Crystal record: CaPbSn2F4I4 (P4mm)

This crystal was modelled from PbSnF2Cl2 (P4mm; itself made from PbFBr by substitution) by replacing Cl by I, then making a 1 + 1 superlattice of Pb and Ca (001) planes.

Method
rev-vdW-DF2: plane-wave DFT (VASP), gave the structure
PBE0@PBE: hybrid DFT (GPAW), at the rev-vdW-DF2 geometry
SCAN: meta-GGA DFT (GPAW), at the rev-vdW-DF2 geometry

Computing times, on virtual CPUs of a shared server
Method | k-points | One run
rev-vdW-DF2 (VASP) | 6×6×2 | not given
SCAN (GPAW) | 6×6×2 | 16 min on 6 CPUs
PBE0@PBE (GPAW) | 3×3×1 | 56 s on 4 CPUs
One run is the wall time to compute the 12-atom cell from scratch, at fixed geometry with those k-points, plus any analysis of its bands, orbitals and charges, which differs between methods.

The PBE0@PBE k-mesh misses a band edge, which was reached by a step of 0.16 eV along the rev-vdW-DF2 bands. Spin-orbit coupling is left out of the properties listed below, though the crystal holds I and Pb. The formation energy's elemental references include the I2 molecule.

Structure
data_CaPbSn2F4I4
_symmetry_space_group_name_H-M 'P4mm'
_symmetry_Int_Tables_number 99
_cell_length_a 4.119
_cell_length_b 4.119
_cell_length_c 18.032
_cell_angle_alpha 90
_cell_angle_beta 90
_cell_angle_gamma 90
loop_
_atom_site_label
_atom_site_fract_x
_atom_site_fract_y
_atom_site_fract_z
F1 0 0.5 0.0028
F2 0 0.5 0.4942
I1 0.5 0.5 0.3378
I2 0.5 0.5 0.8281
I3 0 0 0.1709
I4 0 0 0.6621
Sn1 0.5 0.5 0.0841
Sn2 0.5 0.5 0.5751
Ca1 0 0 0.4273
Pb1 0 0 0.9204

Properties
Property | rev-vdW-DF2 | PBE0@PBE | SCAN
Band gap (eV) | 1.73 | 3.27 | 1.99
Formation energy (eV/atom) | −1.980 | n/a | n/a
Volume per atom (Å³) | 25.50 | n/a | n/a
Harmonic-mean electron mass (m_e) | 0.395 | n/a | 0.407

In rev-vdW-DF2 the gap is indirect; the valence edge is mainly I p; the conduction edge is mainly Sn p and Pb p.

Stability
At 0 K, local-orbital LDA in the program SIESTA finds no imaginary vibration at the zone centre.